Relaxed structures: Fe

One point defect at a time was put into pure Fe: Fe vacancy; O interstitial. The perfect cell has 32 atoms. Its lattice was held, and the atoms relaxed.

A neutral Fe vacancy in Fe (I4/mmm), 32-atom cell, spin-polarized, relaxed in PBE (VASP):
{"group": "I4/mmm", "cell": {"a": 9.678, "c": 7.365}, "sites": [["Fe", "2b", 0, 0, 0.5], ["Fe", "4c", 0, 0.5, 0], ["Fe", "8h", 0.2495, 0.2495, 0], ["Fe", "8i", 0, 0.2461, 0], ["Fe", "8j", 0, 0.2504, 0.5], ["Fe", "16k", 0.1247, 0.3753, 0.25], ["Fe", "16m", 0.1245, 0.1245, 0.2494]]}
